Relaxed structures: La3RhPt2In3

Films of La3RhPt2In3 with (10-10) faces were cut to different thicknesses. Each has the bulk's composition, and bare surfaces. Indices refer to the conventional cell of the ordered crystal (P-62m). The in-plane lattice was held at the bulk's, and all atoms relaxed.

La3RhPt2In3 (P-62m), relaxed in PBEsol:
{"group": "P-62m", "cell": {"a": 7.675, "c": 4.06}, "sites": [["In", "3g", 0, 0.2442, 0.5], ["La", "3f", 0, 0.5874, 0], ["Pt", "2d", "1/3", "2/3", 0.5], ["Rh", "1a", 0, 0, 0]]}

The (10-10) surface of La3RhPt2In3 (P-62m), 6.6 Å film, relaxed in r2SCAN:
9
Lattice="4.0873 0 0 0 7.7831 0 0 0 18.4841" pbc="T T F"
La 0 5.566 6.678
Pt 2.044 7.715 7.27
In 2.044 2.858 7.458
La 0 0.747 9.242
Rh 0 4.027 9.242
In 2.044 5.757 9.242
In 2.044 2.858 11.026
Pt 2.044 7.715 11.214
La 0 5.566 11.806

The (10-10) surface of La3RhPt2In3 (P-62m), 6.6 Å film, relaxed in PBEsol:
9
Lattice="4.0596 0 0 0 7.6746 0 0 0 18.4841" pbc="T T F"
La 0 5.512 6.699
Pt 2.03 7.61 7.279
In 2.03 2.82 7.471
La 0 0.725 9.242
Rh 0 3.931 9.242
In 2.03 5.67 9.242
In 2.03 2.82 11.013
Pt 2.03 7.61 11.206
La 0 5.512 11.785

The (10-10) surface of La3RhPt2In3 (P-62m), 13.3 Å film, relaxed in r2SCAN:
18
Lattice="4.0873 0 0 0 7.7831 0 0 0 25.1307" pbc="T T F"
La 0 5.487 6.694
Pt 2.044 7.683 7.249
In 2.044 2.773 7.309
Rh 0 3.975 9.038
La 0 0.7 9.207
In 2.044 5.783 9.331
In 2.044 3.019 10.732
Pt 2.044 0.038 11.449
La 0 5.566 12.044
La 0 1.674 13.087
Pt 2.044 3.929 13.681
In 2.044 6.911 14.399
In 2.044 1.892 15.8
La 0 4.592 15.924
Rh 0 0.084 16.093
In 2.044 6.665 17.821
Pt 2.044 3.792 17.882
La 0 1.595 18.437

The (10-10) surface of La3RhPt2In3 (P-62m), 13.3 Å film, relaxed in PBEsol:
18
Lattice="4.0596 0 0 0 7.6746 0 0 0 25.1307" pbc="T T F"
La 0 5.458 6.757
Pt 2.03 7.579 7.298
In 2.03 2.746 7.39
Rh 0 3.894 9.087
La 0 0.689 9.259
In 2.03 5.702 9.37
In 2.03 2.96 10.787
Pt 2.03 0.036 11.469
La 0 5.472 12.033
La 0 1.634 13.097
Pt 2.03 3.874 13.662
In 2.03 6.798 14.344
In 2.03 1.865 15.761
La 0 4.526 15.872
Rh 0 0.057 16.044
In 2.03 6.583 17.741
Pt 2.03 3.741 17.832
La 0 1.62 18.373

The (10-10) surface of La3RhPt2In3 (P-62m), 19.9 Å film, relaxed in r2SCAN:
27
Lattice="4.0873 0 0 0 7.7831 0 0 0 31.7774" pbc="T T F"
La 0 5.456 6.649
Pt 2.044 7.646 7.203
In 2.044 2.742 7.261
Rh 0 3.938 8.981
La 0 0.672 9.16
In 2.044 5.753 9.288
In 2.044 2.978 10.691
Pt 2.044 0.031 11.403
La 0 5.538 11.987
La 0 1.674 13.09
Pt 2.044 3.941 13.651
In 2.044 6.915 14.259
Rh 0 0.057 15.889
In 2.044 1.933 15.889
La 0 4.619 15.889
In 2.044 6.915 17.518
Pt 2.044 3.941 18.126
La 0 1.674 18.688
La 0 5.538 19.791
Pt 2.044 0.031 20.374
In 2.044 2.978 21.087
In 2.044 5.753 22.489
La 0 0.672 22.618
Rh 0 3.938 22.796
In 2.044 2.742 24.517
Pt 2.044 7.646 24.574
La 0 5.456 25.128

The (10-10) surface of La3RhPt2In3 (P-62m), 19.9 Å film, relaxed in PBEsol:
27
Lattice="4.0596 0 0 0 7.6746 0 0 0 31.7774" pbc="T T F"
La 0 5.429 6.766
Pt 2.03 7.549 7.303
In 2.03 2.718 7.391
Rh 0 3.865 9.08
La 0 0.667 9.262
In 2.03 5.677 9.378
In 2.03 2.927 10.794
Pt 2.03 0.032 11.464
La 0 5.448 12.03
La 0 1.638 13.141
Pt 2.03 3.878 13.675
In 2.03 6.798 14.268
Rh 0 0.047 15.889
In 2.03 1.918 15.889
La 0 4.554 15.889
In 2.03 6.798 17.509
Pt 2.03 3.878 18.103
La 0 1.638 18.636
La 0 5.448 19.747
Pt 2.03 0.032 20.313
In 2.03 2.927 20.983
In 2.03 5.677 22.4
La 0 0.667 22.515
Rh 0 3.865 22.698
In 2.03 2.718 24.387
Pt 2.03 7.549 24.475
La 0 5.429 25.011
